Relaxed structures: Ni2AsBr

In Ni2AsBr at 10 GPa, every As atom was replaced by N, Sb or Bi. Each began in the structure of Ni2AsBr, and the atoms and the lattice relaxed at 10 GPa within its symmetry.

Ni2NBr (P-6m2), at 10 GPa, spin-polarized, relaxed in PBEsol (VASP):
{"group": "P-6m2", "cell": {"a": 2.947, "c": 6.043}, "sites": [["Br", "1c", "1/3", "2/3", 0], ["N", "1b", 0, 0, 0.5], ["Ni", "2i", "2/3", "1/3", 0.3183]]}

Ni2SbBr (P-6m2), at 10 GPa, relaxed in PBEsol (VASP):
{"group": "P-6m2", "cell": {"a": 3.774, "c": 5.094}, "sites": [["Br", "1c", "1/3", "2/3", 0], ["Ni", "2i", "2/3", "1/3", 0.2523], ["Sb", "1b", 0, 0, 0.5]]}

Ni2BiBr (P-6m2), at 10 GPa, relaxed in PBEsol (VASP):
{"group": "P-6m2", "cell": {"a": 3.876, "c": 5.059}, "sites": [["Bi", "1b", 0, 0, 0.5], ["Br", "1c", "1/3", "2/3", 0], ["Ni", "2i", "2/3", "1/3", 0.2427]]}
